Relaxed structures from a DFT study of interstitial O in AlP (F-43m)

They can include metastable forms and reference structures, such as a clean host or a free molecule. Learned potentials proposed many of the starting structures, and made any amorphous part.

A periodic cell (Al27OP27, charge -2), relaxed in r2SCAN:
55
Lattice="-8.2175 0 8.2175 0 8.2175 8.2175 -8.2175 8.2175 0" pbc="T T T"
Al -2.737 2.736 0.031
Al -5.484 5.482 0.033
Al -2.734 0.03 2.737
Al -0.029 2.734 2.74
Al -8.186 5.481 2.734
Al -2.739 5.477 2.742
Al -5.482 8.187 2.739
P -4.107 4.104 4.111
P -6.852 6.852 4.116
P -9.581 9.582 4.117
Al -5.483 0.031 5.486
Al -8.189 2.736 5.482
Al -5.477 5.476 5.481
Al -0.032 5.481 5.488
Al -8.219 8.208 5.546
Al -2.737 8.187 5.482
Al -10.953 10.95 5.486
P -9.653 6.779 6.781
P -6.794 9.637 6.797
P -6.851 4.115 6.852
P -4.114 6.854 6.855
P -12.32 9.581 6.859
P -9.579 12.319 6.859
Al -8.218 0.005 8.218
Al -5.48 2.735 8.19
Al -8.217 5.54 8.221
Al -2.732 5.481 8.188
Al -10.89 8.206 8.217
Al -5.544 8.207 8.226
Al -8.217 10.885 8.222
P -12.322 12.328 9.454
P -9.584 4.114 9.588
P -12.322 6.854 9.585
P -15.063 9.592 9.592
P -9.642 9.637 9.644
P -4.113 9.583 9.582
P -6.855 12.32 9.581
P -9.586 15.07 9.587
P -6.779 6.775 9.662
Al -8.213 8.208 10.894
Al -5.481 10.951 10.956
Al -11.181 11.183 11.183
Al -13.459 13.461 11.195
P -9.583 6.854 12.323
P -12.328 9.457 12.327
P -6.854 9.583 12.323
P -15.2 12.33 12.332
O -12.325 12.32 12.329
P -9.453 12.331 12.324
P -12.327 15.204 12.329
Al -13.475 11.181 13.476
Al -11.195 13.46 13.46
P -9.592 9.593 15.062
P -15.067 15.069 15.069
P -12.332 12.329 15.202

A periodic cell (Al27OP27), relaxed in r2SCAN:
55
Lattice="-8.2175 0 8.2175 0 8.2175 8.2175 -8.2175 8.2175 0" pbc="T T T"
O -7.807 9.764 2.105
Al -2.696 0.036 2.732
Al -5.462 2.747 2.736
Al -8.189 5.494 2.714
Al -2.73 5.469 2.751
Al -0.248 2.882 2.954
P -4.13 4.135 4.127
P -6.84 6.898 4.074
P -9.729 9.619 4.258
Al -8.221 13.647 5.436
Al -8.193 2.741 5.464
Al -5.496 5.526 5.471
Al -8.215 8.254 5.459
Al -2.842 2.77 5.582
P -6.853 4.141 6.838
P -9.559 6.848 6.817
P -4.096 6.869 6.845
P -6.838 9.599 6.841
P -12.37 9.544 6.888
P -9.599 12.347 6.864
Al -10.911 2.72 8.216
Al -5.451 2.793 8.189
Al -8.209 5.503 8.22
Al -2.716 5.523 8.237
Al -10.916 8.201 8.201
Al -5.46 8.239 8.212
Al -8.21 10.965 8.207
P -14.819 9.306 9.34
P -12.246 6.769 9.529
P -9.605 4.158 9.572
P -6.83 6.868 9.578
P -9.573 9.59 9.574
P -4.087 9.603 9.585
P -6.829 12.329 9.572
P -12.304 12.353 9.587
P -9.533 15.113 9.571
Al -5.47 5.491 10.944
Al -13.549 8.111 10.922
Al -8.206 8.22 10.949
Al -10.938 10.959 10.942
P -9.574 6.849 12.319
P -12.298 9.575 12.303
P -6.829 9.588 12.314
P -15.041 12.322 12.308
P -9.553 12.331 12.299
P -12.283 15.061 12.287
Al -13.67 16.408 13.647
Al -10.929 8.225 13.697
Al -13.681 10.935 13.673
Al -10.929 13.687 13.671
P -14.997 14.946 14.948
P -12.274 12.282 15.028
P -9.529 9.573 15.06
Al -16.357 16.295 16.271
Al -13.65 13.638 16.395

A periodic cell (Al27OP27, charge -1, atomic moments summing to 0.5 μB), relaxed in r2SCAN:
55
Lattice="-8.2175 0 8.2175 0 8.2175 8.2175 -8.2175 8.2175 0" pbc="T T T"
Al -2.731 2.725 0.035
Al -5.484 5.493 0.028
Al -8.218 8.216 0.002
Al -2.734 0.03 2.736
Al -5.475 2.736 2.744
Al -0.033 2.725 2.733
Al -8.192 5.493 2.736
Al -2.739 5.476 2.741
Al -5.497 8.182 2.723
P -4.108 4.11 4.111
P -6.851 6.85 4.119
P -9.589 9.585 4.114
Al -5.483 0.03 5.486
Al -8.185 2.725 5.488
Al -5.477 5.473 5.482
Al -0.026 5.491 5.487
Al -8.244 8.196 5.519
Al -2.72 8.181 5.5
Al -10.959 10.953 5.48
P -6.848 4.109 6.849
P -9.654 6.754 6.78
P -6.835 9.589 6.837
P -9.591 12.336 6.846
P -4.116 6.851 6.854
P -12.322 9.583 6.851
Al -5.486 2.725 8.186
Al -8.217 5.518 8.221
Al -2.733 5.491 8.194
Al -10.914 8.194 8.192
Al -5.521 8.194 8.249
Al -8.216 10.97 8.221
P -12.325 12.321 9.445
P -9.589 4.108 9.591
P -12.32 6.852 9.585
P -15.066 9.588 9.588
P -9.599 9.589 9.602
P -4.113 9.584 9.589
P -6.843 12.336 9.594
P -9.588 15.07 9.589
P -6.777 6.751 9.661
Al -8.189 8.194 10.919
Al -11.21 11.237 11.212
Al -13.469 13.479 11.186
P -9.583 6.851 12.322
P -12.326 9.436 12.329
P -6.847 9.585 12.325
P -15.208 12.322 12.329
O -12.326 12.348 12.33
P -9.445 12.323 12.327
P -12.327 15.206 12.328
Al -13.445 11.236 13.445
Al -11.183 13.482 13.471
P -9.587 9.589 15.068
P -15.065 15.07 15.067
P -12.329 12.322 15.212

A periodic cell (Al27OP27), relaxed in r2SCAN:
55
Lattice="-8.2175 0 8.2175 0 8.2175 8.2175 -8.2175 8.2175 0" pbc="T T T"
Al -2.753 5.445 2.753
Al -8.224 5.489 2.763
Al -10.941 8.193 2.766
P -6.736 6.862 3.993
P -9.58 9.67 4.021
P -4.124 4.089 4.12
Al -8.017 8.398 5.209
Al -5.516 10.903 5.449
Al -5.479 5.494 5.462
Al -10.937 10.952 5.464
Al -8.217 13.68 5.469
O -9.072 7.21 5.831
P -6.854 4.12 6.828
P -4.102 6.844 6.839
P -12.304 9.571 6.823
P -6.851 9.574 6.849
P -9.588 12.324 6.844
P -9.85 6.542 7.056
Al -5.454 2.747 8.174
Al -5.488 8.183 8.21
Al -8.236 10.937 8.207
Al -2.773 10.89 8.236
Al -5.53 13.643 8.231
Al -10.948 13.698 8.216
Al -8.213 16.427 8.214
Al -8.226 5.381 8.29
Al -11.015 8.191 8.263
P -15.043 9.603 9.541
P -9.634 4.06 9.598
P -12.341 6.786 9.575
P -6.86 6.82 9.585
P -4.134 9.534 9.615
P -9.594 9.565 9.579
P -12.315 12.325 9.575
P -6.89 12.291 9.613
P -9.581 15.066 9.592
Al -8.201 2.759 10.902
Al -13.636 8.228 10.875
Al -10.938 10.959 10.949
Al -8.226 8.195 10.954
Al -5.493 10.929 10.968
Al -13.678 13.693 10.955
P -9.596 6.826 12.318
P -12.314 9.585 12.3
P -6.862 9.562 12.337
P -15.063 12.323 12.305
P -9.602 12.334 12.349
P -12.315 15.035 12.358
Al -10.957 8.208 13.681
Al -8.23 10.946 13.698
Al -11.113 13.523 13.741
Al -13.698 16.408 13.702
P -9.595 9.574 15.066
P -12.442 12.196 15.109
P -15.071 15.044 15.069

A periodic cell (Al27OP27), relaxed in r2SCAN:
55
Lattice="-8.2175 0 8.2175 0 8.2175 8.2175 -8.2175 8.2175 0" pbc="T T T"
Al -5.48 2.747 2.736
O -1.114 2.176 3.271
P -4.077 4.101 4.085
P -6.846 6.878 4.073
P -9.89 9.335 4.335
Al -5.449 5.503 5.42
Al -8.225 2.775 5.455
Al -8.198 8.191 5.499
Al -11.086 10.925 5.591
P -6.845 4.17 6.789
P -9.659 6.902 6.797
P -4.107 6.88 6.817
P -6.849 9.616 6.823
P -9.605 12.323 6.816
P -12.433 9.556 6.905
Al -8.208 5.6 8.097
Al -8.255 0.045 8.21
Al -10.945 2.769 8.214
Al -5.508 2.792 8.191
Al -2.73 5.507 8.182
Al -10.994 8.226 8.235
Al -5.454 8.266 8.195
Al -8.231 10.97 8.198
Al -5.504 13.705 8.215
P -9.586 4.283 9.415
P -6.846 6.902 9.538
P -15.054 9.627 9.529
P -12.334 12.369 9.547
P -12.352 6.848 9.596
P -9.607 9.611 9.567
P -4.089 9.605 9.598
P -6.864 12.33 9.585
P -9.608 15.097 9.583
Al -8.083 3.016 10.689
Al -10.936 5.486 10.929
Al -5.51 5.496 10.91
Al -8.225 8.241 10.927
Al -13.705 8.261 10.928
Al -10.975 10.992 10.925
Al -8.231 13.72 10.937
Al -2.884 8.088 10.971
P -9.595 6.877 12.298
P -12.33 9.618 12.298
P -6.868 9.607 12.312
P -15.052 12.379 12.302
P -9.605 12.356 12.303
P -12.442 15.005 12.36
Al -8.247 5.486 13.661
Al -10.959 8.247 13.669
Al -5.557 8.208 13.707
Al -13.703 10.979 13.661
Al -10.994 13.681 13.688
P -9.599 9.628 15.039
P -12.354 12.327 15.07
P -15.127 15.057 15.078

A periodic cell (Al64OP64, charge -2), relaxed in r2SCAN:
129
Lattice="-10.9567 0 10.9567 0 10.9567 10.9567 -10.9567 10.9567 0" pbc="T T T"
Al -5.471 5.467 0.038
Al -8.229 8.226 0.041
P -4.102 4.103 4.102
P -6.848 6.846 4.111
P -9.593 9.594 4.103
P -12.326 12.327 4.105
Al -5.467 0.038 5.468
Al -5.474 5.472 5.474
Al -0.038 5.466 5.471
Al -13.655 8.226 5.466
Al -8.222 8.22 5.473
Al -10.961 10.959 5.489
Al -13.693 13.692 5.488
Al -8.227 13.655 5.469
P -6.848 4.11 6.848
P -9.584 6.846 6.847
P -4.112 6.846 6.849
P -6.848 9.582 6.848
P -12.318 9.6 6.854
P -15.051 12.334 6.854
P -9.601 12.316 6.854
P -12.335 15.05 6.854
Al -8.227 0.039 8.228
Al -13.658 5.467 8.225
Al -8.222 5.471 8.222
Al -10.96 8.217 8.219
Al -5.473 8.22 8.223
Al -0.041 8.225 8.229
Al -8.219 10.957 8.22
Al -16.433 13.69 8.219
Al -5.47 13.655 8.226
Al -13.693 16.431 8.22
Al -13.734 10.916 8.253
Al -10.919 13.73 8.254
P -15.151 9.503 9.5
P -9.509 15.145 9.508
P -9.594 4.103 9.593
P -6.847 6.846 9.584
P -12.319 6.853 9.599
P -9.59 9.588 9.591
P -4.103 9.594 9.593
P -17.798 12.334 9.602
P -12.325 12.323 9.578
P -6.854 12.317 9.601
P -15.062 15.06 9.591
P -12.336 17.797 9.604
Al -13.736 8.251 10.916
Al -16.399 10.915 10.918
Al -8.254 13.73 10.919
Al -10.921 16.396 10.921
Al -10.96 5.489 10.96
Al -8.218 8.217 10.961
Al -10.967 10.961 10.969
Al -5.489 10.959 10.96
Al -19.164 13.692 10.96
Al -13.686 13.681 10.966
Al -16.433 16.431 10.96
Al -13.693 19.164 10.96
P -12.327 4.107 12.326
P -15.053 6.853 12.334
P -9.6 6.853 12.319
P -17.799 9.601 12.335
P -12.326 9.571 12.326
P -6.853 9.6 12.319
P -20.548 12.327 12.326
P -15.075 12.322 12.326
P -9.576 12.322 12.327
P -4.106 12.328 12.325
P -17.798 15.05 12.318
P -12.326 15.069 12.327
P -6.854 15.051 12.334
P -15.049 17.797 12.317
P -9.603 17.797 12.335
P -12.326 20.549 12.326
Al -13.692 5.49 13.693
Al -8.225 5.467 13.657
Al -16.434 8.217 13.692
Al -5.466 8.225 13.655
Al -10.916 8.251 13.737
Al -8.253 10.915 13.736
Al -19.164 10.959 13.692
Al -13.684 10.961 13.685
Al -21.909 13.701 13.7
Al -16.398 13.73 13.733
Al -10.965 13.68 13.688
Al -5.489 13.692 13.693
Al -13.731 16.396 13.732
Al -8.22 16.431 13.693
Al -10.96 19.164 13.692
Al -13.701 21.909 13.7
P -17.802 17.804 14.918
P -12.316 17.797 15.049
P -12.333 6.853 15.053
P -15.062 9.588 15.062
P -17.799 12.317 15.052
P -12.327 12.323 15.076
P -6.854 12.333 15.051
P -20.541 15.067 15.068
P -15.145 15.145 15.144
P -9.59 15.06 15.062
P -15.066 20.542 15.066
P -9.5 9.501 15.154
Al -13.692 8.216 16.434
Al -10.918 10.916 16.4
Al -16.433 10.957 16.433
Al -13.733 13.731 16.399
Al -8.219 13.69 16.433
Al -10.959 16.431 16.432
Al -16.667 16.667 16.667
Al -18.935 18.935 16.674
P -12.334 9.6 17.799
P -15.052 12.316 17.798
P -9.601 12.333 17.799
P -17.805 14.919 17.804
P -12.318 15.051 17.798
P -20.691 17.805 17.807
O -17.803 17.803 17.805
P -14.918 17.805 17.802
P -17.804 20.692 17.805
Al -18.944 16.665 18.943
Al -16.675 18.934 18.934
Al -13.692 10.959 19.163
Al -10.959 13.692 19.163
P -12.327 12.328 20.547
P -15.069 15.067 20.541
P -20.543 20.542 20.543
P -17.808 17.805 20.691
Al -13.701 13.701 21.908
Al -21.909 21.909 21.908

A periodic cell (Al64OP64), relaxed in r2SCAN:
129
Lattice="-10.9567 0 10.9567 0 10.9567 10.9567 -10.9567 10.9567 0" pbc="T T T"
Al -2.726 2.728 0.027
Al -10.947 8.224 2.727
Al -5.456 8.176 2.749
Al -2.724 0.028 2.751
Al -5.485 2.74 2.754
Al -2.791 5.513 2.763
Al -0.256 2.917 2.972
P -4.146 4.129 4.136
P -6.871 6.854 4.116
P -9.589 9.618 4.086
P -12.465 12.358 4.251
Al -5.512 5.493 5.5
Al -0.025 5.494 5.505
Al -8.24 8.235 5.474
Al -2.757 8.224 5.494
Al -10.971 10.983 5.47
Al -5.488 10.957 5.482
Al -8.239 13.682 5.469
Al -2.838 2.769 5.575
P -9.596 6.849 6.84
P -12.319 9.581 6.833
P -6.868 4.108 6.865
P -4.128 6.855 6.862
P -6.861 9.591 6.852
P -15.114 12.307 6.894
P -9.6 12.329 6.855
P -12.353 15.083 6.878
Al -10.95 2.724 8.224
Al -5.496 2.736 8.232
Al -8.234 5.487 8.224
Al -2.762 5.491 8.243
Al -10.964 8.211 8.212
Al -5.492 8.224 8.23
Al -13.689 10.942 8.209
Al -8.23 10.955 8.223
Al -2.736 10.957 8.235
Al -10.973 13.697 8.223
Al -5.48 13.682 8.219
Al -8.214 16.404 8.206
Al -10.972 19.118 8.178
P -9.598 4.112 9.599
P -12.325 6.836 9.582
P -6.859 6.85 9.598
P -15.05 9.565 9.57
P -9.6 9.582 9.589
P -4.114 9.591 9.6
P -17.79 12.283 9.568
P -12.336 12.319 9.588
P -6.855 12.32 9.593
P -15.082 15.063 9.601
P -9.591 15.058 9.588
P -12.336 17.806 9.603
Al -8.154 2.752 10.894
Al -16.408 10.929 10.942
Al -5.468 16.402 10.95
Al -8.194 19.117 10.928
Al -10.965 5.483 10.976
Al -5.481 5.488 10.969
Al -13.693 8.201 10.952
Al -8.227 8.22 10.964
Al -10.965 10.951 10.96
Al -5.484 10.956 10.969
Al -13.703 13.69 10.958
Al -8.224 13.688 10.961
Al -10.959 16.429 10.957
Al -13.687 19.193 10.975
P -20.299 12.049 12.073
P -12.393 4.182 12.346
P -15.075 6.839 12.312
P -9.599 6.856 12.336
P -17.728 9.491 12.28
P -12.337 9.58 12.326
P -6.852 9.582 12.336
P -15.069 12.314 12.322
P -9.593 12.317 12.33
P -4.114 12.33 12.339
P -17.812 15.071 12.332
P -12.326 15.056 12.325
P -6.851 15.057 12.328
P -15.056 17.808 12.33
P -9.583 17.797 12.321
P -12.299 20.576 12.323
O -21.426 12.628 13.041
Al -8.236 5.48 13.698
Al -10.972 8.218 13.708
Al -19.049 10.838 13.657
Al -13.704 10.946 13.7
Al -8.223 10.951 13.702
Al -16.442 13.682 13.688
Al -10.961 13.685 13.699
Al -13.694 16.426 13.695
Al -8.22 16.427 13.697
Al -16.43 19.168 13.699
P -12.347 6.858 15.081
P -15.078 9.584 15.07
P -9.589 9.579 15.072
P -17.817 12.313 15.051
P -12.329 12.313 15.068
P -6.851 12.319 15.073
P -15.065 15.049 15.057
P -20.561 15.108 15.106
P -9.588 15.056 15.065
P -17.801 17.791 15.059
P -12.315 17.801 15.052
P -15.05 20.538 15.053
Al -10.961 10.944 16.442
Al -13.698 13.682 16.436
Al -8.221 13.689 16.441
Al -16.433 16.416 16.428
Al -10.96 16.425 16.432
Al -19.172 19.155 16.427
Al -13.688 19.162 16.425
Al -16.426 21.899 16.423
P -12.335 9.583 17.814
P -15.065 12.315 17.811
P -9.584 12.312 17.807
P -17.804 15.039 17.789
P -12.32 15.047 17.804
P -20.536 17.78 17.794
P -15.056 17.785 17.793
P -17.786 20.518 17.781
Al -19.159 21.88 19.14
Al -13.691 16.416 19.17
Al -16.423 19.151 19.161
P -20.499 20.429 20.442
P -15.049 15.037 20.542
P -17.781 17.76 20.52
P -12.303 12.313 20.564
Al -21.858 21.777 21.774

A periodic cell (Al64OP64, charge -1, atomic moments summing to 0.5 μB), relaxed in r2SCAN:
129
Lattice="-10.9567 0 10.9567 0 10.9567 10.9567 -10.9567 10.9567 0" pbc="T T T"
Al -5.464 5.458 0.044
Al -8.229 8.232 0.041
Al -10.958 13.691 2.738
P -4.109 4.103 4.109
P -6.846 6.846 4.108
P -9.586 9.585 4.109
P -12.328 12.323 4.107
Al -5.468 0.042 5.468
Al -5.478 5.473 5.479
Al -0.044 5.458 5.464
Al -13.656 8.232 5.467
Al -8.218 8.212 5.478
Al -5.475 10.948 5.476
Al -10.962 10.951 5.482
Al -8.242 13.647 5.453
Al -13.699 13.687 5.484
P -6.848 4.104 6.848
P -9.587 6.846 6.85
P -4.108 6.846 6.846
P -6.848 9.582 6.848
P -12.319 9.598 6.856
P -15.052 12.329 6.857
P -9.6 12.309 6.851
P -12.338 15.046 6.851
Al -8.228 0.041 8.228
Al -13.652 5.459 8.232
Al -8.217 5.473 8.218
Al -10.962 8.213 8.22
Al -5.478 8.211 8.218
Al -0.04 8.231 8.229
Al -13.731 10.917 8.248
Al -8.22 10.948 8.221
Al -5.453 13.647 8.243
Al -16.434 13.69 8.219
Al -10.938 13.71 8.232
Al -13.697 16.428 8.216
P -15.15 9.5 9.503
P -9.534 15.102 9.534
P -9.586 4.103 9.587
P -12.32 6.848 9.602
P -6.85 6.846 9.588
P -9.59 9.582 9.591
P -4.11 9.585 9.587
P -17.795 12.329 9.601
P -12.33 12.317 9.587
P -6.852 12.309 9.6
P -15.063 15.061 9.589
P -12.339 17.799 9.597
Al -13.731 8.244 10.921
Al -16.404 10.918 10.921
Al -8.233 13.709 10.939
Al -10.928 16.431 10.928
Al -10.957 5.479 10.957
Al -8.22 8.212 10.962
Al -10.966 10.953 10.967
Al -5.482 10.951 10.963
Al -19.168 13.687 10.954
Al -13.692 13.687 10.96
Al -2.738 13.692 10.958
Al -16.437 16.428 10.955
Al -13.695 19.171 10.957
Al -10.953 21.907 10.953
P -12.326 4.105 12.326
P -15.051 6.849 12.333
P -9.602 6.848 12.32
P -17.796 9.598 12.333
P -12.326 9.569 12.327
P -6.856 9.597 12.319
P -20.546 12.322 12.324
P -15.065 12.317 12.323
P -9.587 12.316 12.331
P -4.107 12.323 12.328
P -17.801 15.047 12.315
P -6.851 15.047 12.338
P -12.326 15.064 12.327
P -15.055 17.799 12.313
P -9.597 17.799 12.339
P -12.326 20.544 12.326
Al -13.696 5.48 13.695
Al -8.232 5.458 13.652
Al -16.432 8.213 13.691
Al -10.92 8.244 13.733
Al -5.466 8.232 13.656
Al -8.248 10.917 13.732
Al -19.17 10.952 13.69
Al -13.685 10.953 13.687
Al -16.42 13.709 13.714
Al -10.96 13.687 13.693
Al -5.484 13.687 13.698
Al -13.725 16.431 13.725
Al -8.215 16.428 13.698
Al -10.957 19.171 13.695
Al -13.7 21.907 13.7
P -17.803 17.795 14.912
P -12.333 6.848 15.05
P -15.062 9.582 15.062
P -17.801 12.309 15.052
P -12.322 12.317 15.067
P -6.857 12.329 15.052
P -20.548 15.063 15.062
P -15.118 15.101 15.118
P -9.589 15.062 15.064
P -12.314 17.799 15.055
P -15.069 20.541 15.069
P -9.502 9.499 15.15
Al -13.69 8.212 16.433
Al -10.92 10.916 16.405
Al -13.714 13.71 16.421
Al -8.218 13.69 16.434
Al -10.955 16.428 16.437
Al -16.7 16.717 16.7
Al -18.948 18.956 16.661
P -12.333 9.597 17.797
P -15.053 12.309 17.801
P -9.6 12.329 17.796
P -17.805 14.897 17.804
P -12.315 15.047 17.802
P -20.696 17.795 17.806
O -17.804 17.824 17.805
P -14.914 17.796 17.803
P -17.805 20.69 17.805
Al -18.91 16.716 18.91
Al -16.661 18.956 18.948
Al -13.69 10.951 19.171
Al -10.954 13.687 19.168
P -12.325 12.323 20.545
P -15.062 15.063 20.547
P -20.541 20.541 20.541
P -17.807 17.796 20.697

A periodic cell (Al64OP64), relaxed in r2SCAN:
129
Lattice="-10.9567 0 10.9567 0 10.9567 10.9567 -10.9567 10.9567 0" pbc="T T T"
Al -2.745 5.475 2.737
Al -10.956 13.685 2.737
Al -8.216 5.506 2.756
Al -10.933 8.212 2.757
P -6.722 6.875 3.986
P -9.566 9.692 4.011
P -4.115 4.109 4.109
P -12.326 12.321 4.108
Al -8.019 8.399 5.213
Al -8.226 2.741 5.482
Al -2.736 2.742 5.467
Al -5.473 5.507 5.462
Al -16.435 10.956 5.482
Al -10.932 10.966 5.465
O -9.07 7.224 5.856
P -6.857 4.135 6.833
P -4.097 6.853 6.841
P -12.305 9.583 6.831
P -6.826 9.608 6.835
P -15.06 12.335 6.839
P -9.583 12.339 6.843
P -12.325 15.068 6.843
P -9.854 6.563 7.078
Al -5.475 2.757 8.195
Al -2.731 5.483 8.215
Al -16.432 8.215 8.215
Al -5.482 8.202 8.201
Al 0 8.216 8.215
Al -2.76 10.932 8.218
Al -13.679 10.962 8.196
Al -8.226 10.955 8.2
Al -10.952 13.705 8.216
Al -5.496 13.672 8.216
Al -8.217 16.433 8.215
Al -8.232 5.381 8.314
Al -11.031 8.211 8.289
P -9.634 4.046 9.635
P -12.365 6.801 9.613
P -6.855 6.841 9.582
P -15.046 9.591 9.564
P -9.586 9.583 9.58
P -4.125 9.565 9.592
P -17.799 12.342 9.565
P -12.319 12.33 9.579
P -6.865 12.311 9.591
P -15.06 15.071 9.578
P -9.584 15.068 9.591
P -12.324 17.809 9.591
Al -19.166 8.222 10.948
Al -13.695 8.213 10.942
Al -16.417 10.971 10.918
Al -13.685 13.704 10.948
Al -10.973 5.456 10.985
Al -5.471 5.48 10.952
Al -8.22 8.212 10.955
Al -5.488 10.945 10.959
Al -10.948 10.963 10.95
Al -19.175 13.679 10.955
Al -8.219 13.694 10.963
Al -2.756 13.676 10.965
Al -10.95 16.441 10.96
Al -5.492 16.425 10.962
Al -13.698 19.169 10.965
Al -10.964 21.895 10.965
P -12.344 4.088 12.34
P -15.036 6.838 12.285
P -9.59 6.842 12.321
P -17.781 9.611 12.285
P -12.32 9.582 12.304
P -6.854 9.58 12.332
P -20.551 12.338 12.298
P -15.056 12.332 12.307
P -9.589 12.33 12.332
P -4.123 12.311 12.336
P -17.807 15.064 12.308
P -12.318 15.071 12.328
P -6.863 15.066 12.34
P -15.062 17.797 12.333
P -9.578 17.814 12.324
P -12.326 20.527 12.343
Al -16.355 8.247 13.608
Al -19.147 11.017 13.626
Al -8.217 5.472 13.688
Al -10.959 8.215 13.687
Al -13.676 10.964 13.672
Al -8.221 10.956 13.698
Al -16.424 13.707 13.675
Al -10.945 13.709 13.704
Al -5.486 13.694 13.7
Al -13.681 16.439 13.705
Al -16.434 19.168 13.698
Al -13.698 21.904 13.7
P -15.041 9.604 15.042
P -17.789 12.344 15.045
P -12.326 6.846 15.056
P -9.591 9.582 15.062
P -12.324 12.327 15.056
P -6.853 12.324 15.072
P -20.544 15.063 15.057
P -15.062 15.062 15.059
P -9.594 15.086 15.093
P -17.808 17.798 15.062
P -12.31 17.794 15.096
P -15.069 20.538 15.072
Al -10.956 5.477 16.429
Al -13.691 8.222 16.422
Al -8.218 8.214 16.432
Al -16.426 10.961 16.413
Al -10.961 10.952 16.43
Al -13.751 13.634 16.422
Al -19.168 13.698 16.424
Al -16.437 16.426 16.43
Al -13.695 19.165 16.439
Al -11.109 16.28 16.486
P -12.328 9.586 17.802
P -15.093 12.294 17.806
P -9.593 12.32 17.803
P -12.444 14.944 17.849
P -17.804 15.061 17.803
P -20.545 17.802 17.801
P -15.07 17.796 17.804
P -17.806 20.54 17.804
Al -8.217 10.956 19.172
Al -10.985 13.644 19.189
Al -13.741 16.402 19.186
P -17.802 17.802 20.539
P -20.545 20.544 20.541
P -12.354 12.288 20.559
P -15.098 15.036 20.557

A periodic cell (Al64OP64), relaxed in r2SCAN:
129
Lattice="-10.9567 0 10.9567 0 10.9567 10.9567 -10.9567 10.9567 0" pbc="T T T"
Al -0.017 0.017 0.013
Al -8.219 5.47 2.749
Al -5.481 8.212 2.736
Al -5.479 2.725 2.753
O -12.05 13.107 3.304
P -4.082 4.079 4.109
P -6.84 6.841 4.109
P -9.586 9.595 4.1
P -12.617 12.06 4.366
Al -5.46 5.466 5.464
Al -0.017 5.464 5.462
Al -8.21 8.221 5.466
Al -2.74 8.216 5.478
Al -10.949 10.886 5.545
Al -13.827 13.645 5.616
P -6.846 4.115 6.837
P -4.106 6.843 6.844
P -9.595 6.868 6.834
P -6.845 9.59 6.842
P -9.588 12.331 6.84
P -12.338 15.039 6.84
P -12.378 9.564 6.87
P -15.172 12.273 6.939
Al -10.958 2.748 8.214
Al -5.529 2.741 8.249
Al -8.212 5.496 8.189
Al -10.969 8.232 8.202
Al -5.471 8.221 8.211
Al -8.209 10.966 8.212
Al -2.74 10.958 8.219
Al -10.964 13.687 8.221
Al -5.482 13.698 8.224
Al -13.697 16.425 8.213
Al -8.233 16.424 8.225
Al -10.972 19.163 8.229
Al -13.725 10.94 8.256
P -12.344 6.892 9.542
P -9.575 4.133 9.556
P -6.848 6.859 9.574
P -15.095 9.569 9.611
P -9.594 9.599 9.566
P -4.107 9.589 9.59
P -17.825 12.318 9.591
P -12.338 12.323 9.591
P -6.841 12.323 9.593
P -15.077 15.062 9.58
P -9.595 15.052 9.598
P -12.34 17.793 9.597
Al -8.197 2.758 10.921
Al -5.475 5.489 10.943
Al -10.934 5.573 10.861
Al -8.212 8.243 10.937
Al -13.673 2.746 10.969
Al -13.707 8.21 10.963
Al -16.457 10.954 10.966
Al -10.964 10.951 10.954
Al -5.461 10.967 10.967
Al -13.709 13.694 10.957
Al -8.218 13.684 10.964
Al -10.964 16.427 10.964
Al -5.485 16.424 10.967
Al -13.698 19.176 10.964
Al -8.233 19.168 10.967
P -12.305 4.25 12.186
P -15.07 6.837 12.335
P -9.574 6.879 12.302
P -17.82 9.583 12.336
P -12.335 9.586 12.325
P -6.847 9.596 12.321
P -20.497 12.344 12.276
P -15.077 12.325 12.325
P -9.598 12.32 12.329
P -17.8 15.082 12.31
P -12.339 15.061 12.33
P -6.853 15.054 12.338
P -15.078 17.81 12.327
P -9.595 17.794 12.338
P -12.339 20.55 12.349
P -4.087 12.322 12.356
Al -10.801 2.978 13.459
Al -13.672 5.469 13.686
Al -8.199 5.511 13.676
Al -10.958 8.219 13.688
Al -5.531 8.181 13.692
Al -8.226 10.949 13.697
Al -19.173 10.977 13.693
Al -13.704 10.956 13.695
Al -16.442 13.703 13.688
Al -10.965 13.693 13.698
Al -13.71 16.434 13.696
Al -10.965 19.17 13.703
Al -13.832 21.768 13.742
P -12.327 6.851 15.061
P -15.069 9.583 15.063
P -9.596 9.583 15.069
P -17.797 12.329 15.064
P -12.335 12.325 15.067
P -6.864 12.319 15.073
P -20.498 15.115 15.051
P -15.078 15.068 15.066
P -9.598 15.063 15.071
P -17.827 17.798 15.072
P -12.339 17.802 15.068
P -15.176 20.449 15.117
Al -8.248 8.196 16.443
Al -16.428 10.957 16.435
Al -10.965 10.955 16.437
Al -19.173 13.695 16.417
Al -13.704 13.697 16.435
Al -8.226 13.695 16.441
Al -16.458 16.425 16.437
Al -10.965 16.438 16.438
Al -5.544 10.926 16.463
Al -13.727 19.135 16.45
P -12.329 9.584 17.809
P -15.068 12.33 17.81
P -9.595 12.324 17.808
P -17.821 15.055 17.81
P -12.336 15.069 17.806
P -20.573 17.783 17.813
P -15.097 17.782 17.822
P -17.856 20.515 17.832
Al -8.248 10.947 19.194
Al -13.709 16.429 19.18
Al -16.462 19.158 19.19
P -12.327 12.333 20.54
P -15.069 15.057 20.556
P -17.825 17.788 20.56
P -20.573 20.536 20.565
